Crystal record: Co2Ni5Pd (Pm)

This crystal was modelled from CoNi3 (R-3m; itself made from Ni3Fe by substitution) by replacing 16.7% of the Ni by Pd in an ordered pattern.

We optimised the atoms and lattice with plane-wave PBEsol in VASP, keeping the symmetry. For comparison we relaxed it with the machine-learned potential MACE-MPA-0.

Computing times, on virtual CPUs of a shared AMD EPYC server
Method | k-points | One run
PBEsol (VASP) | 15×9×5 | 4.3 min on 12 CPUs
RPA@PBEsol (VASP) | n/a | 5 h on 16 CPUs
MACE-MPA-0 | n/a | under 1 s on 1 CPU
One run is the wall time to compute the 8-atom cell from scratch, at fixed geometry with those k-points, plus any analysis of its bands, orbitals and charges, which differs between methods. The RPA's time for a cell covers about twenty starts of its program, on the primitive cell and several k-meshes, which count as one run.

The density of states is a broadened average over interpolated bands, and can be 20% or more from the value at the Fermi level itself. The spins were started parallel, and another order may lie lower.

The crystal is monoclinic, Pm (No. 6), with a = 4.299 Å, b = 2.513 Å, c = 8.271 Å, β = 100.4°. Its sites are Co 1a (0.004, 0, 0.994), 1b (0.492, 1/2, 0.991); Pd 1a (0.750, 0, 0.249); Ni 1b (0.250, 1/2, 0.247), 1b (0.006, 1/2, 0.509), 1a (0.497, 0, 0.505), 1a (0.250, 0, 0.752), 1b (0.750, 1/2, 0.752).

Formation energy (eV/atom): PBEsol gives 0.039, MACE-MPA-0 gives 0.042
Spin moment per atom (μB): PBEsol gives 0.86
Volume per atom (Å³): PBEsol gives 10.99, MACE-MPA-0 gives 11.60
Bulk modulus (GPa): MACE-MPA-0 gives 205
Density of states within 0.4 eV of E_F (states/eV per atom): PBEsol gives 1.31

It has no band gap in PBEsol, and the states at the Fermi level are mainly Ni d and Co d.

At 0 K, MACE-MPA-0 finds no imaginary vibration in a supercell of 64 atoms. In PBEsol it is unstable against its elements. The RPA's numerical error is about 5 meV per atom in a crystal with a clear gap and 15 in one without (40 in a magnetic metal), or at times three times that, so it doesn't resolve smaller differences. Its formation energies count from magnetic elements whose own energies can be 0.1 to 0.2 eV per atom off. In RPA@PBEsol (VASP), at the PBEsol geometry and so with some strain energy, this crystal's formation energy from the elements is 0.023 eV/atom, and its energy of mixing from CoNi3 and CoPd3 in the R-3m structure is 27.8 meV/atom.